Computed properties of In3PTe2 (I4/mmm)

In3PTe2 was derived from In3SbTe2 (I4/mmm) by replacing Sb by P.

The geometry is from PBEsol (420 eV cutoff) under symmetry constraints. Values from the machine-learned potential MACE-MPA-0 and r2SCAN follow a separate relaxation.

Computing times, on virtual CPUs of a shared Intel Xeon server
Method | k-points | One run
PBEsol | 9×9×9 | 2 min on 1 CPU
r2SCAN | 9×9×9 | 1.8 min on 1 CPU
MACE-MPA-0 | n/a | under 1 s on 1 CPU
One run is the wall time to compute the 6-atom cell from scratch, at fixed geometry with those k-points, plus any analysis of its bands, orbitals and charges, which differs between methods.

PBEsol: This metal's shear constants change too much with the k-mesh or smearing to give. The formation energy's elemental references include orthorhombic P. The density of states is a broadened average over interpolated bands, and can be 20% or more from the value at the Fermi level itself.

The crystal is tetragonal (I4/mmm). Its primitive cell in POSCAR format:
In3PTe2
1.0
0 -4.1626 0
-4.1626 0 0
2.0813 -2.0813 -9.0211
In P Te
3 1 2
Direct
0 0 0
0.3532 0.6468 0.2936
0.6468 0.3532 0.7064
0.5 0.5 0
0.1714 0.8286 0.6572
0.8286 0.1714 0.3428

At 0 K, MACE-MPA-0 finds it unstable, with imaginary vibration in a supercell of 24 atoms (down to 37i cm⁻¹).

Property | Method and value
Formation energy (eV/atom) | PBEsol gives −0.172, MACE-MPA-0 gives −0.191, r2SCAN gives −0.266
Volume per atom (Å³) | PBEsol gives 26.05, MACE-MPA-0 gives 28.16, r2SCAN gives 27.77
Bulk modulus (GPa) | PBEsol gives 57, MACE-MPA-0 gives 37, r2SCAN gives 38
Density of states at E_F (states/eV per atom) | PBEsol gives 0.27, r2SCAN gives 0.25
Highest phonon at Γ (cm⁻¹) | PBEsol gives 280, MACE-MPA-0 gives 265, r2SCAN gives 294

It has no band gap in PBEsol, and the states at the Fermi level are mainly In s, In p and Te p.